Relaxed structures: In4P2BiSb

The Bi and Sb atoms of In4P2BiSb were arranged in different patterns on the sites that they share. All patterns used one cell of 24 atoms with 6 of these sites, and the atoms and the lattice relaxed.

In4P2BiSb (Pm), relaxed in r2SCAN (VASP):
{"group": "Pm", "cell": {"a": 4.416, "b": 8.869, "c": 6.32, "beta": 90.04}, "sites": [["Bi", "1b", 0.5005, 0.5, 0.0017], ["In", "1a", 0.0002, 0, 0.7281], ["In", "1b", 0.0004, 0.5, 0.7144], ["In", "2c", 0.4996, 0.2449, 0.2779], ["P", "2c", 0.9998, 0.2469, 0.5002], ["Sb", "1a", 0.5003, 0, 0.9995]]}

In4P2BiSb (Pm), relaxed in PBEsol (VASP):
{"group": "Pm", "cell": {"a": 4.392, "b": 8.825, "c": 6.289, "beta": 90.05}, "sites": [["Bi", "1b", 0.5005, 0.5, 0.0018], ["In", "1a", 0.0003, 0, 0.7278], ["In", "1b", 0.0003, 0.5, 0.7138], ["In", "2c", 0.4995, 0.2447, 0.2783], ["P", "2c", 0.9998, 0.2469, 0.5003], ["Sb", "1a", 0.5003, 0, 0.9995]]}

In4P2BiSb (Pm), Pm order with 83% unlike pairs, relaxed in PBEsol (VASP):
{"group": "Pm", "cell": {"a": 7.674, "b": 8.822, "c": 10.803, "beta": 90.56}, "sites": [["Bi", "1a", 0.5017, 0, 0.4981], ["Bi", "1a", 0.8326, 0, 0.8336], ["Bi", "1b", 0.1659, 0.5, 0.1659], ["In", "1a", 0.145, 0, 0.4244], ["In", "1a", 0.4754, 0, 0.7601], ["In", "1a", 0.817, 0, 0.0962], ["In", "1b", 0.151, 0.5, 0.428], ["In", "1b", 0.4853, 0.5, 0.7588], ["In", "1b", 0.8106, 0.5, 0.0892], ["In", "2c", 0.0192, 0.2531, 0.7406], ["In", "2c", 0.3523, 0.2466, 0.074], ["In", "2c", 0.6865, 0.2555, 0.4072], ["P", "2c", 0.0008, 0.2512, 0.4999], ["P", "2c", 0.3335, 0.2517, 0.8334], ["P", "2c", 0.6669, 0.2503, 0.1666], ["Sb", "1a", 0.1673, 0, 0.1667], ["Sb", "1b", 0.5, 0.5, 0.5012], ["Sb", "1b", 0.834, 0.5, 0.8321]]}

In4P2BiSb (Pm), Pm order with 50% unlike pairs, relaxed in r2SCAN (VASP):
{"group": "Pm", "cell": {"a": 7.717, "b": 8.843, "c": 10.881, "beta": 90.45}, "sites": [["Bi", "1a", 0.5002, 0, 0.5007], ["Bi", "1a", 0.8338, 0, 0.8322], ["Bi", "1b", 0.4989, 0.5, 0.5019], ["In", "1a", 0.147, 0, 0.4235], ["In", "1a", 0.4762, 0, 0.7628], ["In", "1a", 0.8175, 0, 0.0936], ["In", "1b", 0.1466, 0.5, 0.4219], ["In", "1b", 0.4838, 0.5, 0.764], ["In", "1b", 0.8185, 0.5, 0.0897], ["In", "2c", 0.0193, 0.2541, 0.7392], ["In", "2c", 0.3494, 0.2499, 0.0769], ["In", "2c", 0.6893, 0.251, 0.4047], ["P", "2c", 0.0012, 0.2508, 0.4986], ["P", "2c", 0.3313, 0.2514, 0.8363], ["P", "2c", 0.6673, 0.2509, 0.165], ["Sb", "1a", 0.1663, 0, 0.1672], ["Sb", "1b", 0.1662, 0.5, 0.1658], ["Sb", "1b", 0.8339, 0.5, 0.8329]]}

In4P2BiSb (Pm), Pm order with 50% unlike pairs, relaxed in PBEsol (VASP):
{"group": "Pm", "cell": {"a": 7.68, "b": 8.799, "c": 10.824, "beta": 90.46}, "sites": [["Bi", "1a", 0.5005, 0, 0.5008], ["Bi", "1a", 0.8334, 0, 0.8317], ["Bi", "1b", 0.4989, 0.5, 0.5018], ["In", "1a", 0.1469, 0, 0.4236], ["In", "1a", 0.4753, 0, 0.7629], ["In", "1a", 0.817, 0, 0.0934], ["In", "1b", 0.1464, 0.5, 0.4218], ["In", "1b", 0.4836, 0.5, 0.7642], ["In", "1b", 0.8182, 0.5, 0.0898], ["In", "2c", 0.0196, 0.2543, 0.7392], ["In", "2c", 0.3497, 0.2498, 0.0771], ["In", "2c", 0.6899, 0.2511, 0.4047], ["P", "2c", 0.0015, 0.2508, 0.4987], ["P", "2c", 0.3311, 0.2515, 0.8366], ["P", "2c", 0.6673, 0.2509, 0.165], ["Sb", "1a", 0.166, 0, 0.1671], ["Sb", "1b", 0.166, 0.5, 0.1657], ["Sb", "1b", 0.8338, 0.5, 0.8329]]}
